Tetragonal SrRhCuGe2 from first principles

This crystal was derived from SrPdCuGe2 (I-4m2) by replacing Pd by Rh.

Method
r2SCAN: meta-GGA DFT (VASP), gave the structure
PBEsol: plane-wave DFT (GPAW), relaxed for itself
MACE-MPA-0: machine-learned potential, relaxed for itself

Computing times, on virtual CPUs of a shared Intel Xeon server
Method | k-points | One run
r2SCAN (VASP) | 9×9×9 | not given
r2SCAN (GPAW) | 9×9×9 | 2.8 min on 8 CPUs
PBEsol (GPAW) | 9×9×9 | 3.1 min on 2 CPUs
OFR2 (VASP) | 9×9×9 | not given
MACE-MPA-0 | n/a | under 1 s on 1 CPU
PBEsol+DMFT (w2dynamics) | 10×10×10 | not given
One run is the wall time to compute the 5-atom cell from scratch, at fixed geometry with those k-points, plus any analysis of its bands, orbitals and charges, which differs between methods. DMFT's k-points and times are for primitive cells, which can have fewer atoms, and one run covers its bands and all the iterations of its loop.

The density of states is a broadened average over interpolated bands, and can be 20% or more from the value at the Fermi level itself.

Structure
The crystal is tetragonal (I-4m2). Its primitive cell in POSCAR format:
SrRhCuGe2
1.0
0 -4.2332 0
-4.2332 0 0
2.1166 -2.1166 -5.2809
Cu Ge Sr Rh
1 2 1 1
Direct
0.75 0.75 0.5
0.3688 0.6312 0.2624
0.6312 0.3688 0.7376
0 0 0
0.25 0.25 0.5

Properties
Method | Formation energy (eV/atom) | Volume per atom (Å³) | Bulk modulus (GPa) | Density of states at E_F (states/eV per atom)
r2SCAN | −0.549 | 18.93 | n/a | 0.55
PBEsol | −0.528 | 18.55 | n/a | 0.58
MACE-MPA-0 | −0.515 | 19.26 | 68 | n/a

It has no band gap in r2SCAN. Dynamical mean-field theory (PBEsol+DMFT in w2dynamics; U = 4.5 eV and J = 0.67 eV on Rh d) describes the paramagnet at 600 K. Such results depend on U and J. The paramagnet is a Fermi liquid. It has a mass enhancement of 1.1 and no large unscreened d moment.

Stability
At 0 K, MACE-MPA-0 finds no imaginary vibration in a supercell of 40 atoms.